Computed properties of CaAgIn10 (P6/mmm)

CaAgIn10 was built from CaCdZn10 (P6/mmm; itself made from CaZn5 by substitution) by replacing Zn by In, then replacing Cd by Ag.

How was it computed?
Structure relaxed by PBE in the program VASP. Relaxed separately: the machine-learned potential PET-OMAD-S.

Computing times, on virtual CPUs of a shared server
Method | k-points | One run
PBE (VASP) | 6×6×3 | 2.4 min on 2 CPUs
PET-OMAD-S | n/a | under 1 s on 1 CPU
One run is the wall time to compute the 12-atom cell from scratch, at fixed geometry with those k-points, plus any analysis of its bands, orbitals and charges, which differs between methods.

A machine-learned potential finds that this structure, once disturbed, distorts and gains at least 169 meV per atom. The density of states is a broadened average over interpolated bands, and can be 20% or more from the value at the Fermi level itself.

Where are the atoms?
Hexagonal, P6/mmm (No. 191), with a = 6.032 Å, c = 11.285 Å
Ca 1b (0, 0, 1/2)
In 6i (0, 1/2, 0.2524), 2c (1/3, 2/3, 0), 2d (1/3, 2/3, 1/2)
Ag 1a (0, 0, 0)

What does the calculation predict?
Property | PBE | PET-OMAD-S
Formation energy (eV/atom) | 0.082 | 0.106
Volume per atom (Å³) | 29.63 | 27.54
Density of states within 0.4 eV of E_F (states/eV per atom) | 0.48 | n/a

It has no band gap in PBE, and the states at the Fermi level are mainly In p and In s.

What is known of its stability?
At 0 K, PET-OMAD-S finds it unstable, with imaginary vibration at the zone centre (down to 67i cm⁻¹). In PBE it is unstable against its elements.